Relaxed structures: WMn4Al

In WMn4Al, one Mn atom in 16 was replaced by Fe, Mo or Re. All runs used one cell of 24 atoms, in which the atoms and the lattice relaxed.

Fe substituting for Mn in WMn4Al (F-43m), 1 in 16, spin-polarized, relaxed in PBEsol:
{"group": "R3m", "cell": {"a": 9.277, "c": 11.432}, "sites": [["Al", "3a", 0, 0, 0.2495], ["Al", "9b", 0.0009, 0.5004, 0.2502], ["Fe", "3a", 0, 0, 0.6238], ["Mn", "9b", 0.0837, 0.1674, 0.7923], ["Mn", "9b", 0.1648, 0.0824, 0.4577], ["Mn", "9b", 0.1667, 0.3334, 0.9571], ["Mn", "18c", 0.084, 0.4157, 0.7922], ["W", "3a", 0, 0, 0], ["W", "9b", 0.1669, 0.3337, 0.3339]]}

Mo substituting for Mn in WMn4Al (F-43m), 1 in 16, spin-polarized, relaxed in PBEsol:
{"group": "R3m", "cell": {"a": 9.375, "c": 11.459}, "sites": [["Al", "3a", 0, 0, 0.2469], ["Al", "9b", 0.169, 0.338, 0.5832], ["Mn", "9b", 0.001, 0.5005, 0.6246], ["Mn", "9b", 0.0862, 0.1724, 0.7957], ["Mn", "9b", 0.1671, 0.0835, 0.4539], ["Mn", "18c", 0.084, 0.4165, 0.7929], ["Mo", "3a", 0, 0, 0.6251], ["W", "3a", 0, 0, 0.0013], ["W", "9b", 0.0073, 0.5036, 0.999]]}

Re substituting for Mn in WMn4Al (F-43m), 1 in 16, spin-polarized, relaxed in PBEsol:
{"group": "R3m", "cell": {"a": 9.348, "c": 11.508}, "sites": [["Al", "3a", 0, 0, 0.2478], ["Al", "9b", 0.1684, 0.3368, 0.5827], ["Mn", "9b", 0.0006, 0.5003, 0.6246], ["Mn", "9b", 0.0862, 0.1724, 0.7969], ["Mn", "9b", 0.1673, 0.0836, 0.4536], ["Mn", "18c", 0.0844, 0.4166, 0.7926], ["Re", "3a", 0, 0, 0.6253], ["W", "3a", 0, 0, 0.0019], ["W", "9b", 0.0044, 0.5022, 0.9985]]}
